Relaxed structures: Ni6CuIn5

In Ni6CuIn5, one Ni atom in 18 was replaced by Co or Pd. All runs used one cell of 36 atoms, in which the atoms and the lattice relaxed.

Ni6CuIn5 (P-6m2), relaxed in r2SCAN:
{"group": "P-6m2", "cell": {"a": 5.163, "c": 8.498}, "sites": [["Cu", "1b", 0, 0, 0.5], ["In", "1a", 0, 0, 0], ["In", "1e", "2/3", "1/3", 0], ["In", "1f", "2/3", "1/3", 0.5], ["In", "2h", "1/3", "2/3", 0.2682], ["Ni", "6n", 0.3253, 0.1626, 0.2544]]}

Ni6CuIn5 (P-6m2), relaxed in PBEsol:
{"group": "P-6m2", "cell": {"a": 5.136, "c": 8.464}, "sites": [["Cu", "1b", 0, 0, 0.5], ["In", "1a", 0, 0, 0], ["In", "1e", "2/3", "1/3", 0], ["In", "1f", "2/3", "1/3", 0.5], ["In", "2h", "1/3", "2/3", 0.2692], ["Ni", "6n", 0.3255, 0.1628, 0.2543]]}

Ni6CuIn5 (P-6m2), relaxed in HSE06:
{"group": "P-6m2", "cell": {"a": 5.188, "c": 8.479}, "sites": [["Cu", "1b", 0, 0, 0.5], ["In", "1a", 0, 0, 0], ["In", "1e", "2/3", "1/3", 0], ["In", "1f", "2/3", "1/3", 0.5], ["In", "2h", "1/3", "2/3", 0.2675], ["Ni", "6n", 0.3274, 0.1637, 0.2523]]}

Co substituting for Ni in Ni6CuIn5 (P-6m2), 1 in 18, relaxed in r2SCAN:
36
Lattice="-0.0047 -0.0027 8.4853 0.0231 8.9326 -0.0028 -7.7704 -4.4862 0.0056" pbc="T T T"
In -5.186 -0.021 0.004
In -0.007 0.001 0
In -2.577 4.453 0
Ni -6.434 -0.742 2.169
Ni -3.908 -0.733 2.16
Ni -1.267 -0.729 2.159
Ni -5.164 1.442 2.16
Ni 0.003 1.459 2.156
Ni -6.485 3.723 2.159
Ni -3.839 3.727 2.159
Ni -1.31 3.733 2.156
Ni -2.57 5.914 2.157
In -5.178 -2.991 2.276
In -7.754 1.47 2.276
In -2.579 1.484 2.278
Cu -5.189 -0.023 4.248
Cu -0.009 -0.006 4.241
In -5.164 2.969 4.249
Cu -2.584 4.455 4.241
In -2.563 7.435 4.247
In -7.747 -1.499 4.254
In -5.193 -2.994 6.223
In -2.591 1.477 6.216
In 0.007 5.945 6.217
Co -6.428 -0.738 6.334
Ni -3.931 -0.74 6.326
Ni -5.181 1.425 6.326
Ni -0.004 1.452 6.325
Ni -6.496 3.717 6.329
Ni -3.842 3.731 6.327
Ni -1.319 3.73 6.325
Ni -2.581 5.908 6.326
Ni -1.241 8.2 6.324
In -7.746 -1.499 8.479
In -2.589 -1.496 8.48
In -5.165 2.965 8.48

Co substituting for Ni in Ni6CuIn5 (P-6m2), 1 in 18, relaxed in PBEsol:
36
Lattice="-0.0043 -0.0025 8.456 0.0214 8.8869 -0.0026 -7.7284 -4.462 0.0052" pbc="T T T"
In -5.158 -0.02 0.003
In -0.007 0.001 0
In -2.565 4.431 0
Ni -1.303 3.714 2.149
Ni -2.557 5.885 2.149
Ni -7.725 -3.011 2.154
Ni -6.401 -0.737 2.16
Ni -3.887 -0.73 2.152
Ni -1.26 -0.725 2.152
Ni -5.137 1.436 2.152
Ni -6.451 3.705 2.152
Ni -3.82 3.709 2.152
In -7.713 1.464 2.275
In -2.566 1.477 2.278
In -5.129 5.912 2.272
In -7.707 -1.491 4.237
Cu -5.161 -0.021 4.233
Cu -0.008 -0.004 4.227
In -5.137 2.954 4.233
Cu -2.57 4.432 4.227
In -2.551 7.398 4.231
In -5.164 -2.978 6.194
In -2.577 1.47 6.187
In 0.006 5.916 6.189
Co -6.396 -0.734 6.311
Ni -3.908 -0.736 6.304
Ni -5.153 1.421 6.304
Ni -0.004 1.448 6.304
Ni -6.46 3.699 6.307
Ni -3.823 3.712 6.305
Ni -1.31 3.71 6.304
Ni -2.568 5.88 6.304
Ni -1.237 8.157 6.303
In -7.705 -1.491 8.451
In -2.575 -1.487 8.452
In -5.137 2.951 8.452

Co substituting for Ni in Ni6CuIn5 (P-6m2), 1 in 18, relaxed in HSE06:
36
Lattice="-0.0064 -0.0037 8.443 0.0288 8.9843 -0.0038 -7.8238 -4.5171 0.0077" pbc="T T T"
In -5.224 -0.027 0.004
Ni -7.819 -3.04 2.136
Ni -6.485 -0.755 2.149
Ni -3.923 -0.744 2.134
Ni -1.285 -0.74 2.132
Ni -5.195 1.458 2.134
Ni -6.517 3.737 2.133
Ni -3.872 3.741 2.132
Ni -1.307 3.749 2.129
Ni -2.582 5.956 2.129
In -5.213 -3.01 2.254
In -7.801 1.474 2.254
In -2.593 1.492 2.255
In -7.796 -1.512 4.238
Cu -5.226 -0.028 4.225
Cu -0.014 -0.005 4.216
In -5.198 2.982 4.232
Cu -2.6 4.475 4.216
In -2.577 7.475 4.228
In -5.23 -3.013 6.213
In -2.606 1.484 6.204
In 0.011 5.978 6.206
Co -6.481 -0.753 6.323
Ni -3.954 -0.754 6.311
Ni -1.284 -0.741 6.31
Ni -5.218 1.437 6.311
Ni 0 1.467 6.307
Ni -6.533 3.73 6.313
Ni -3.873 3.743 6.31
Ni -1.319 3.75 6.307
Ni -2.596 5.946 6.309
In -7.791 -1.509 8.434
In -2.61 -1.507 8.434
In -0.017 0 8.441
In -5.199 2.977 8.434
In -2.597 4.469 8.441

Pd substituting for Ni in Ni6CuIn5 (P-6m2), 1 in 18, relaxed in r2SCAN:
36
Lattice="0.011 0.0063 8.5163 -0.0058 8.9893 0.0066 -7.7762 -4.4896 -0.0133" pbc="T T T"
In -5.142 0.029 0.015
In -5.191 3.013 0.007
In -0.045 2.971 0.031
In -2.588 7.484 0.013
Ni -6.446 -0.724 2.174
Ni -3.914 -0.737 2.161
Ni -0.003 1.439 2.161
Ni -5.191 1.475 2.161
Ni -6.52 3.765 2.162
Ni -3.862 3.774 2.163
Ni -1.352 3.774 2.161
Ni -2.601 5.957 2.169
Ni -1.264 8.254 2.17
In -5.191 -2.99 2.271
In -2.602 1.495 2.267
In -0.005 5.985 2.284
Cu -5.064 0.074 4.23
In -0.109 2.935 4.23
In -5.183 3.013 4.249
Cu -7.774 4.479 4.253
Cu -2.609 4.514 4.259
In -2.584 7.49 4.256
In -2.578 1.509 6.246
In -5.15 5.963 6.222
In -0.013 6.044 6.229
Pd -6.451 -0.727 6.316
Ni -0.005 1.426 6.348
Ni -6.5 3.774 6.347
Ni -1.363 3.779 6.348
Ni -3.847 -0.72 6.358
Ni -1.262 -0.722 6.352
Ni -5.143 1.525 6.358
Ni -3.852 3.765 6.352
Ni -2.584 5.969 6.354
In -7.766 4.492 8.507
In -2.595 4.514 8.514

Pd substituting for Ni in Ni6CuIn5 (P-6m2), 1 in 18, relaxed in PBEsol:
36
Lattice="0.0104 0.006 8.484 -0.0063 8.9427 0.0063 -7.7351 -4.4658 -0.0126" pbc="T T T"
In -5.115 0.029 0.017
In -5.164 2.997 0.006
In -0.043 2.957 0.031
In -2.575 7.445 0.012
Ni -6.414 -0.721 2.168
Ni -3.891 -0.733 2.154
Ni -0.004 1.433 2.153
Ni -5.163 1.47 2.154
Ni -6.485 3.745 2.154
Ni -3.844 3.754 2.155
Ni -1.343 3.753 2.153
Ni -2.588 5.928 2.16
Ni -1.26 8.21 2.162
In -5.164 -2.975 2.266
In -2.588 1.488 2.272
In -0.006 5.955 2.278
Cu -5.046 0.069 4.215
In -0.101 2.924 4.215
In -5.158 2.998 4.234
Cu -7.733 4.457 4.236
Cu -2.596 4.491 4.242
In -2.571 7.45 4.24
In -2.565 1.501 6.207
In -5.124 5.932 6.191
In -0.013 6.012 6.198
Pd -6.417 -0.723 6.295
Ni -3.83 -0.718 6.333
Ni -1.256 -0.718 6.328
Ni -0.003 1.421 6.324
Ni -5.119 1.516 6.333
Ni -3.833 3.744 6.328
Ni -6.467 3.754 6.324
Ni -1.353 3.76 6.324
Ni -2.571 5.938 6.33
In -7.727 4.47 8.476
In -2.581 4.489 8.482

Pd substituting for Ni in Ni6CuIn5 (P-6m2), 1 in 18, relaxed in HSE06:
36
Lattice="0.012 0.0069 8.4996 -0.0037 9.0311 0.0072 -7.8156 -4.5123 -0.0144" pbc="T T T"
In -5.169 0.027 0.018
In -5.215 3.027 0.005
In -0.041 2.987 0.031
In -2.597 7.518 0.012
Ni -6.488 -0.735 2.149
Ni -3.923 -0.746 2.14
Ni -5.215 1.492 2.14
Ni -0.004 1.457 2.14
Ni -6.542 3.776 2.14
Ni -3.888 3.786 2.142
Ni -1.348 3.784 2.14
Ni -2.612 5.994 2.147
Ni -1.277 8.288 2.15
In -5.217 -3.006 2.257
In -2.615 1.502 2.254
In -0.004 6.014 2.271
Cu -5.098 0.068 4.219
In -5.207 3.027 4.242
In -0.101 2.953 4.221
Cu -7.81 4.499 4.244
In -2.593 7.525 4.249
Cu -2.62 4.535 4.251
In -2.592 1.515 6.244
In -5.174 5.987 6.218
In -0.013 6.073 6.225
Pd -6.484 -0.733 6.314
Ni -3.863 -0.727 6.361
Ni -1.274 -0.73 6.357
Ni -0.008 1.448 6.354
Ni -5.169 1.535 6.361
Ni -6.523 3.785 6.352
Ni -3.877 3.778 6.357
Ni -1.357 3.786 6.354
Ni -2.595 6.006 6.359
In -7.804 4.512 8.489
In -2.606 4.534 8.497
